Relaxed structures: TaNb2WC3

One point defect at a time was put into TaNb2WC3: Ta vacancy; W-on-Ta antisite. The perfect cell has 28 atoms. Its lattice was held, and the atoms relaxed.

TaNb2WC3 (R3m), relaxed in r2SCAN:
{"group": "R3m", "cell": {"a": 3.097, "c": 30.61}, "sites": [["C", "3a", 0, 0, 0.0823], ["C", "3a", 0, 0, 0.503], ["C", "3a", 0, 0, 0.9978], ["Nb", "3a", 0, 0, 0.6243], ["Nb", "3a", 0, 0, 0.7947], ["Ta", "3a", 0, 0, 0.2095], ["W", "3a", 0, 0, 0.3734]]}

TaNb2WC3 (R3m), relaxed in PBEsol:
{"group": "R3m", "cell": {"a": 3.082, "c": 30.395}, "sites": [["C", "3a", 0, 0, 0.0823], ["C", "3a", 0, 0, 0.5031], ["C", "3a", 0, 0, 0.9979], ["Nb", "3a", 0, 0, 0.6244], ["Nb", "3a", 0, 0, 0.7945], ["Ta", "3a", 0, 0, 0.2095], ["W", "3a", 0, 0, 0.3734]]}

A neutral Ta vacancy in TaNb2WC3 (R3m), 28-atom cell, relaxed in r2SCAN:
{"group": "R3m", "cell": {"a": 6.195, "c": 30.61}, "sites": [["C", "3a", 0, 0, 0.0052], ["C", "3a", 0, 0, 0.4964], ["C", "3a", 0, 0, 0.5827], ["C", "9b", 0.0034, 0.5017, 0.5824], ["C", "9b", 0.0045, 0.5022, 0.0029], ["C", "9b", 0.1682, 0.3364, 0.8315], ["Nb", "3a", 0, 0, 0.1223], ["Nb", "3a", 0, 0, 0.2887], ["Nb", "9b", 0.0048, 0.5024, 0.2966], ["Nb", "9b", 0.1682, 0.3365, 0.4575], ["Ta", "9b", 0.1724, 0.3447, 0.0422], ["W", "3a", 0, 0, 0.8755], ["W", "9b", 0.1672, 0.3344, 0.2069]]}

A neutral Ta vacancy in TaNb2WC3 (R3m), 28-atom cell, relaxed in PBEsol:
{"group": "R3m", "cell": {"a": 6.163, "c": 30.395}, "sites": [["C", "3a", 0, 0, 0.0049], ["C", "3a", 0, 0, 0.4965], ["C", "3a", 0, 0, 0.5827], ["C", "9b", 0.0024, 0.5012, 0.0033], ["C", "9b", 0.0027, 0.5014, 0.5823], ["C", "9b", 0.1677, 0.3355, 0.8315], ["Nb", "3a", 0, 0, 0.1226], ["Nb", "3a", 0, 0, 0.2896], ["Nb", "9b", 0.0041, 0.5021, 0.2961], ["Nb", "9b", 0.1678, 0.3357, 0.4574], ["Ta", "9b", 0.1715, 0.3429, 0.0422], ["W", "3a", 0, 0, 0.8751], ["W", "9b", 0.1673, 0.3346, 0.2069]]}

A neutral W-on-Ta antisite in TaNb2WC3 (R3m), 28-atom cell, relaxed in r2SCAN:
{"group": "R3m", "cell": {"a": 6.195, "c": 30.61}, "sites": [["C", "3a", 0, 0, 0.0031], ["C", "3a", 0, 0, 0.4975], ["C", "3a", 0, 0, 0.5824], ["C", "9b", 0.001, 0.5005, 0.4978], ["C", "9b", 0.167, 0.334, 0.9158], ["C", "9b", 0.167, 0.334, 0.3371], ["Nb", "3a", 0, 0, 0.1248], ["Nb", "3a", 0, 0, 0.2948], ["Nb", "9b", 0.0002, 0.5001, 0.2949], ["Nb", "9b", 0.1674, 0.3348, 0.4568], ["Ta", "9b", 0.001, 0.5005, 0.7097], ["W", "3a", 0, 0, 0.7077], ["W", "3a", 0, 0, 0.8734], ["W", "9b", 0.1671, 0.3341, 0.2066]]}

A neutral W-on-Ta antisite in TaNb2WC3 (R3m), 28-atom cell, relaxed in PBEsol:
{"group": "R3m", "cell": {"a": 6.163, "c": 30.395}, "sites": [["C", "3a", 0, 0, 0.0032], ["C", "3a", 0, 0, 0.4976], ["C", "3a", 0, 0, 0.5824], ["C", "9b", 0.0011, 0.5005, 0.4979], ["C", "9b", 0.167, 0.3341, 0.9158], ["C", "9b", 0.1671, 0.3342, 0.3371], ["Nb", "3a", 0, 0, 0.1249], ["Nb", "3a", 0, 0, 0.2947], ["Nb", "9b", 0.0001, 0.5001, 0.2947], ["Nb", "9b", 0.1674, 0.3349, 0.457], ["Ta", "9b", 0.0011, 0.5005, 0.7097], ["W", "3a", 0, 0, 0.7077], ["W", "3a", 0, 0, 0.8734], ["W", "9b", 0.167, 0.3341, 0.2066]]}
